Relaxed structures: NaTi2O3

Superlattices of NaTi2O3 and LiTi2O3 were built with (0001) interfaces. Each has n planes of Na and then n of Li, and n was varied. Indices refer to the conventional cell of the ordered crystal (P-3m1). Each stands free: its atoms and lattice relaxed, so the two kinds of layer share one in-plane lattice. The two pure crystals are given unstrained, in the same structure.

NaLiTi4O6 (P-3m1), 2 + 2 superlattice, relaxed in PBE (VASP):
{"group": "P-3m1", "cell": {"a": 3.033, "c": 30.18}, "sites": [["Li", "2c", 0, 0, 0.12], ["Na", "2c", 0, 0, 0.37], ["O", "1a", 0, 0, 0], ["O", "1b", 0, 0, 0.5], ["O", "2c", 0, 0, 0.2401], ["O", "2d", "1/3", "2/3", 0.1636], ["O", "2d", "1/3", "2/3", 0.4236], ["O", "2d", "1/3", "2/3", 0.6835], ["O", "2d", "1/3", "2/3", 0.9235], ["Ti", "2d", "1/3", "2/3", 0.0384], ["Ti", "2d", "1/3", "2/3", 0.2785], ["Ti", "2d", "1/3", "2/3", 0.5384], ["Ti", "2d", "1/3", "2/3", 0.7983]]}
